Relaxed structures: Zr2O

The outermost plane of Zr on both faces of a (010) film of Zr2O was replaced by Ti, Sn or Hf. The film has 9 atoms in its cell. They relaxed, at the in-plane lattice that an earlier step gave it.

A (010) film of Zr2O, about 8 Å thick, relaxed in PBEsol:
9
Lattice="3.1882 0 0 0 5.1238 0 0 0 20.5072" pbc="T T F"
Zr 1.594 3.866 6.689
O 0 0.008 7.444
Zr 1.594 1.357 8.264
Zr 0 3.91 9.367
O 1.594 2.562 10.254
Zr 0 1.214 11.14
Zr 1.594 3.767 12.244
O 0 5.116 13.063
Zr 1.594 1.258 13.819

A (010) film of Zr2O, about 8 Å thick, relaxed in r2SCAN:
9
Lattice="3.1882 0 0 0 5.1238 0 0 0 20.5072" pbc="T T F"
Zr 1.594 3.828 6.619
O 0 5.103 7.406
Zr 1.594 1.365 8.227
Zr 0 3.919 9.343
O 1.594 2.562 10.254
Zr 0 1.205 11.164
Zr 1.594 3.759 12.281
O 0 0.021 13.101
Zr 1.594 1.295 13.888

A (010) film of Zr2O, about 8 Å thick, with Ti for the outermost Zr, spin-polarized, relaxed in PBEsol:
9
Lattice="3.1882 0 0 0 5.1238 0 0 0 20.1303" pbc="T T F"
Ti 1.594 3.916 6.716
O 0 5.093 7.195
Zr 1.594 1.352 8.082
Zr 0 3.9 9.2
O 1.594 2.562 10.065
Zr 0 1.224 10.93
Zr 1.594 3.772 12.048
O 0 0.031 12.935
Ti 1.594 1.208 13.414

A (010) film of Zr2O, about 8 Å thick, with Ti for the outermost Zr, spin-polarized, relaxed in r2SCAN:
9
Lattice="3.1882 0 0 0 5.1238 0 0 0 20.1303" pbc="T T F"
Ti 1.594 3.877 6.627
O 0 5.095 7.145
Zr 1.594 1.36 8.07
Zr 0 3.918 9.166
O 1.594 2.562 10.065
Zr 0 1.206 10.964
Zr 1.594 3.764 12.061
O 0 0.029 12.986
Ti 1.594 1.247 13.503

A (010) film of Zr2O, about 8 Å thick, with Sn for the outermost Zr, relaxed in PBEsol:
9
Lattice="3.1882 0 0 0 5.1238 0 0 0 20.1303" pbc="T T F"
Sn 1.594 3.44 6.269
O 0 0.136 7.475
Zr 1.594 1.281 8.21
Zr 0 3.866 9.086
O 1.594 2.562 10.065
Zr 0 1.258 11.045
Zr 1.594 3.843 11.921
O 0 4.988 12.655
Sn 1.594 1.684 13.861

A (010) film of Zr2O, about 8 Å thick, with Sn for the outermost Zr, relaxed in r2SCAN:
9
Lattice="3.1882 0 0 0 5.1238 0 0 0 20.1303" pbc="T T F"
Sn 1.594 3.446 6.207
O 0 0.141 7.442
Zr 1.594 1.297 8.168
Zr 0 3.885 9.077
O 1.594 2.562 10.065
Zr 0 1.239 11.053
Zr 1.594 3.827 11.962
O 0 4.983 12.688
Sn 1.594 1.677 13.923

A (010) film of Zr2O, about 8 Å thick, with Hf for the outermost Zr, relaxed in PBEsol:
9
Lattice="3.1882 0 0 0 5.1238 0 0 0 20.1303" pbc="T T F"
Hf 1.594 3.847 6.524
O 0 5.11 7.214
Zr 1.594 1.36 8.079
Zr 0 3.904 9.192
O 1.594 2.562 10.065
Zr 0 1.22 10.939
Zr 1.594 3.764 12.052
O 0 0.013 12.917
Hf 1.594 1.277 13.606

A (010) film of Zr2O, about 8 Å thick, with Hf for the outermost Zr, relaxed in r2SCAN:
9
Lattice="3.1882 0 0 0 5.1238 0 0 0 20.1303" pbc="T T F"
Hf 1.594 3.812 6.472
O 0 5.064 7.155
Zr 1.594 1.379 8.049
Zr 0 3.915 9.165
O 1.594 2.562 10.065
Zr 0 1.209 10.965
Zr 1.594 3.745 12.081
O 0 0.06 12.975
Hf 1.594 1.311 13.658
